Computed properties of PbZn3Te2Se2 (Cmm2)

This crystal was built from PbZn3S2Se2 (Cmm2; itself made from CdZn3Se4 by substitution) by replacing S by Te.

Method
The geometry is from HSE06 (our DFT code, 420 eV cutoff) under symmetry constraints. Values from r2SCAN (our DFT code), the machine-learned potential PET-OMat-S and OFR2 (VASP) follow a separate relaxation.

Computing times, on virtual CPUs of a shared AMD EPYC server
Method | k-points | One run
HSE06 (our DFT code) | 4×4×5 | 2 min on 2 CPUs
r2SCAN (our DFT code) | 4×4×5 | 58 s on 1 CPU
OFR2 (VASP) | 4×4×5 | not given
DD-r2SCANH (VASP) | 3×3×3 | not given
PET-OMat-S | n/a | under 1 s on 1 CPU
One run is the wall time to compute the 8-atom cell from scratch, at fixed geometry with those k-points, plus any analysis of its bands, orbitals and charges, which differs between methods. One run of DD-r2SCANH (VASP) leaves out the run for its permittivity.

An atom moved by 1.2 Å as the cell relaxed, so its bonds may not be those that it was built with. The cell's proportions changed by 35% as it relaxed. Spin-orbit coupling is left out of the properties listed below, though the crystal holds Pb and Te. OFR2 is an orbital-free form of r2SCAN, made for metals, which takes the density's Laplacian in place of the kinetic energy density. OFR2 typically makes a semiconductor's gap 1.0 eV too narrow.

Structure
data_PbZn3Te2Se2
_symmetry_space_group_name_H-M 'Cmm2'
_symmetry_Int_Tables_number 35
_cell_length_a 8.356
_cell_length_b 9.625
_cell_length_c 5.699
_cell_angle_alpha 90
_cell_angle_beta 90
_cell_angle_gamma 90
loop_
_atom_site_label
_atom_site_fract_x
_atom_site_fract_y
_atom_site_fract_z
Te1 0.2439 0 0.2813
Zn1 0.25 0.25 0.5197
Zn2 0 0.5 0.0045
Se1 0 0.2927 0.748
Pb1 0 0 0.8975

Zn has 2 Se at 2.47 to 2.50 and 2 Te at 2.66 to 2.76 Å.

Properties
Property | HSE06 | r2SCAN | PET-OMat-S | OFR2
Band gap (eV) | 1.38 | 1.02 | n/a | 0.82
Formation energy (eV/atom) | −0.567 | −0.547 | −0.458 | −0.475
Volume per atom (Å³) | 28.65 | 28.21 | 29.24 | 27.46
Bulk modulus (GPa) | n/a | n/a | 34 | n/a
Harmonic-mean electron mass (m_e) | n/a | 0.289 | n/a | 0.276
Harmonic-mean hole mass (m_e) | n/a | 0.67 | n/a | 0.67

In HSE06 the gap is indirect.

Stability
At 0 K, HSE06 finds no imaginary vibration at the zone centre.